Relaxed structures: GeSi2

In GeSi2, one Si atom in 16 (next to 2 Ge and 2 Si) was replaced by Al, P or Sn. All runs used one cell of 24 atoms, in which the atoms and the lattice relaxed.

Al substituting for Si (next to 2 Ge and 2 Si) in GeSi2 (P2/m), 1 in 16, relaxed in r2SCAN:
24
Lattice="-6.748 -3.9029 0.0062 6.748 -3.9029 -0.0062 -0.0087 3.9029 9.6401" pbc="T T T"
Ge -2.214 -3.909 0.393
Ge 4.534 -3.897 0.387
Si 1.11 -1.951 0.43
Al 1.096 -5.854 0.485
Si -2.215 -3.903 2.801
Si 4.533 -3.903 2.795
Si 1.083 -1.951 2.809
Si 1.071 -5.854 2.893
Ge -3.376 -1.951 3.58
Ge 3.371 -1.951 3.581
Si -0.004 -3.897 3.658
Si -0.004 -0.006 3.658
Si -0.013 -3.891 6.027
Ge -3.363 -1.951 6.011
Ge 3.37 -1.951 6.046
Si -0.013 -0.012 6.027
Si -1.108 -1.951 6.84
Si -4.527 -0.019 6.826
Si 2.221 0.019 6.82
Si -1.091 1.951 6.832
Si -1.145 -1.951 9.168
Ge -4.536 -0.02 9.21
Ge 2.212 0.02 9.203
Si -1.095 1.951 9.2

Al substituting for Si (next to 2 Ge and 2 Si) in GeSi2 (P2/m), 1 in 16, relaxed in PBEsol:
24
Lattice="-6.7343 -3.8963 0.0077 6.7343 -3.8963 -0.0077 -0.0109 3.8963 9.6321" pbc="T T T"
Ge -2.208 -3.903 0.391
Ge 4.526 -3.89 0.383
Si 1.107 -1.948 0.433
Al 1.092 -5.844 0.495
Si -2.209 -3.897 2.796
Si 4.525 -3.896 2.788
Si 1.077 -1.948 2.806
Si 1.063 -5.844 2.899
Ge -3.369 -1.948 3.574
Ge 3.364 -1.948 3.577
Si -0.006 -3.887 3.658
Si -0.006 -0.009 3.658
Si -0.015 -3.883 6.022
Ge -3.355 -1.948 6.004
Ge 3.362 -1.948 6.041
Si -0.015 -0.013 6.022
Si -1.105 -1.948 6.836
Si -4.52 -0.02 6.82
Si 2.214 0.02 6.812
Si -1.087 1.948 6.825
Si -1.14 -1.948 9.158
Ge -4.532 -0.017 9.203
Ge 2.203 0.017 9.195
Si -1.093 1.948 9.189

P substituting for Si (next to 2 Ge and 2 Si) in GeSi2 (P2/m), 1 in 16, relaxed in r2SCAN:
24
Lattice="-6.7553 -3.8947 0.0092 6.7553 -3.8947 -0.0092 -0.013 3.8947 9.4832" pbc="T T T"
P 1.076 -5.842 0.43
Ge -2.193 -3.883 0.396
Ge 4.562 -3.906 0.387
Si 1.057 -1.947 0.448
Si 1.076 -5.842 2.753
Si -2.223 -3.896 2.777
Si 4.532 -3.893 2.768
Si 1.082 -1.947 2.785
Si -0.009 -3.896 3.544
Ge -3.388 -1.947 3.521
Ge 3.369 -1.947 3.516
Si -0.009 0.002 3.544
Si -0.004 -3.905 5.906
Si -0.004 0.01 5.906
Ge -3.392 -1.947 6.001
Ge 3.372 -1.947 5.958
Si -1.075 -1.947 6.699
Si -4.559 0.013 6.722
Si 2.197 -0.013 6.713
Si -1.097 1.947 6.701
Si -1.103 1.947 9.044
Si -1.095 -1.947 9.061
Ge -4.542 -0.034 9.114
Ge 2.213 0.034 9.105

P substituting for Si (next to 2 Ge and 2 Si) in GeSi2 (P2/m), 1 in 16, relaxed in PBEsol:
24
Lattice="-6.7454 -3.8895 0.0096 6.7454 -3.8895 -0.0096 -0.0136 3.8895 9.4684" pbc="T T T"
P 1.076 -5.834 0.43
Ge -2.188 -3.877 0.394
Ge 4.558 -3.902 0.384
Si 1.05 -1.945 0.453
Si 1.074 -5.834 2.748
Si -2.219 -3.89 2.773
Si 4.526 -3.889 2.764
Si 1.078 -1.945 2.785
Si -0.008 -3.892 3.537
Ge -3.384 -1.945 3.52
Ge 3.363 -1.945 3.508
Si -0.008 0.002 3.537
Si -0.005 -3.901 5.894
Ge 3.368 -1.945 5.949
Si -0.005 0.011 5.894
Ge -3.388 -1.945 6
Si -1.07 -1.945 6.685
Si -4.555 0.015 6.713
Si 2.19 -0.015 6.703
Si -1.093 1.945 6.687
Si -1.09 -1.945 9.043
Si -1.101 1.945 9.024
Ge -4.539 -0.032 9.103
Ge 2.207 0.032 9.093

Sn substituting for Si (next to 2 Ge and 2 Si) in GeSi2 (P2/m), 1 in 16, relaxed in r2SCAN:
24
Lattice="-6.808 -3.9313 -0.0002 6.808 -3.9313 0.0002 0.0002 3.9313 9.6271" pbc="T T T"
Sn 1.102 -5.897 0.448
Ge -2.233 -3.933 0.383
Ge 4.575 -3.93 0.383
Si 1.104 -1.966 0.428
Si -2.233 -3.939 2.797
Si 4.575 -3.924 2.797
Si 1.102 -1.966 2.812
Si 1.096 -5.897 2.985
Ge -3.38 -1.966 3.57
Ge 3.403 -1.966 3.581
Si -0.012 -3.911 3.659
Si -0.012 -0.02 3.659
Si -0.01 -3.918 6.033
Ge -3.386 -1.966 6
Si -0.01 -0.013 6.033
Ge 3.405 -1.966 6.052
Si -1.124 -1.966 6.818
Si -4.562 -0.021 6.788
Si 2.246 0.021 6.789
Si -1.1 1.966 6.817
Si -1.222 -1.966 9.148
Ge -4.515 -0.103 9.18
Ge 2.293 0.103 9.18
Si -1.099 1.966 9.188

Sn substituting for Si (next to 2 Ge and 2 Si) in GeSi2 (P2/m), 1 in 16, relaxed in PBEsol:
24
Lattice="-6.7977 -3.9256 -0.0001 6.7977 -3.9256 0.0001 0.0002 3.9256 9.6119" pbc="T T T"
Ge -2.227 -3.926 0.381
Ge 4.57 -3.926 0.381
Si 1.099 -1.963 0.431
Sn 1.098 -5.888 0.452
Si -2.227 -3.934 2.79
Si 4.57 -3.917 2.79
Si 1.098 -1.963 2.809
Si 1.092 -5.888 2.986
Ge -3.373 -1.963 3.56
Ge 3.397 -1.963 3.575
Si -0.012 -3.904 3.654
Si -0.012 -0.022 3.654
Si -0.011 -3.911 6.023
Ge -3.38 -1.963 5.989
Ge 3.399 -1.963 6.045
Si -0.011 -0.014 6.023
Si -1.12 -1.963 6.806
Si -4.557 -0.022 6.776
Si 2.24 0.022 6.777
Si -1.096 1.963 6.803
Si -1.22 -1.963 9.132
Ge -4.509 -0.105 9.167
Ge 2.288 0.105 9.167
Si -1.095 1.963 9.17
